Relaxed structures: Mg3As2

In Mg3As2, a fraction x of the As atoms was replaced by Sb. Every composition used one cell of 10 atoms with 4 of these sites, and the atoms and the lattice relaxed.

Mg3As2 (Pn-3m), unstable to distortion according to a learned potential, relaxed in PBEsol+D3(BJ) (Quantum ESPRESSO):
{"group": "Pn-3m", "origin": 2, "cell": {"a": 6.087}, "sites": [["As", "4b", 0, 0, 0], ["Mg", "6d", 0.25, 0.25, 0.75]]}

Mg6SbAs3 (R-3m), unstable to distortion according to a learned potential, relaxed in PBEsol (VASP):
{"group": "R-3m", "cell": {"a": 9.027, "c": 10.454}, "sites": [["As", "9e", 0, 0.5, 0], ["Mg", "18h", 0.0173, 0.5086, 0.259], ["Sb", "3a", 0, 0, 0]]}

Mg6SbAs3 (R-3m), unstable to distortion according to a learned potential, relaxed in SCAN (VASP):
{"group": "R-3m", "cell": {"a": 8.992, "c": 10.469}, "sites": [["As", "9e", 0, 0.5, 0], ["Mg", "18h", 0.0166, 0.5083, 0.2582], ["Sb", "3a", 0, 0, 0]]}

Mg3SbAs (Cmme), unstable to distortion according to a learned potential, relaxed in PBEsol (VASP):
{"group": "Cmme", "cell": {"a": 8.714, "b": 9.326, "c": 6.374}, "sites": [["As", "4d", 0, 0, 0.5], ["Mg", "4g", 0, 0.25, 0.2991], ["Mg", "8l", 0.25, 0, 0.2527], ["Sb", "4e", 0.25, 0.25, 0]]}

Mg3SbAs (Cmme), unstable to distortion according to a learned potential, relaxed in PBEsol+D3(BJ) (Quantum ESPRESSO):
{"group": "Cmme", "cell": {"a": 8.577, "b": 9.219, "c": 6.28}, "sites": [["As", "4d", 0, 0, 0.5], ["Mg", "4g", 0, 0.25, 0.3006], ["Mg", "8l", 0.25, 0, 0.2518], ["Sb", "4e", 0.25, 0.25, 0]]}

Mg3SbAs (Cmme), unstable to distortion according to a learned potential, relaxed in SCAN (VASP):
{"group": "Cmme", "cell": {"a": 8.731, "b": 9.29, "c": 6.365}, "sites": [["As", "4d", 0, 0, 0.5], ["Mg", "4g", 0, 0.25, 0.2967], ["Mg", "8l", 0.25, 0, 0.2533], ["Sb", "4e", 0.25, 0.25, 0]]}

Mg6Sb3As (R-3m), unstable to distortion according to a learned potential, relaxed in r2SCAN (our DFT code):
{"group": "R-3m", "cell": {"a": 9.065, "c": 11.568}, "sites": [["As", "3a", 0, 0, 0], ["Mg", "18h", 0.0158, 0.5079, 0.7552], ["Sb", "9e", 0, 0.5, 0]]}

Mg6Sb3As (R-3m), unstable to distortion according to a learned potential, relaxed in SCAN (VASP):
{"group": "R-3m", "cell": {"a": 9.044, "c": 11.553}, "sites": [["As", "3a", 0, 0, 0], ["Mg", "18h", 0.0163, 0.5081, 0.7554], ["Sb", "9e", 0, 0.5, 0]]}

Mg3Sb2 (Pn-3m), unstable to distortion according to a learned potential, relaxed in SCAN (VASP):
{"group": "Pn-3m", "origin": 2, "cell": {"a": 6.609}, "sites": [["Mg", "6d", 0.25, 0.25, 0.75], ["Sb", "4b", 0, 0, 0]]}
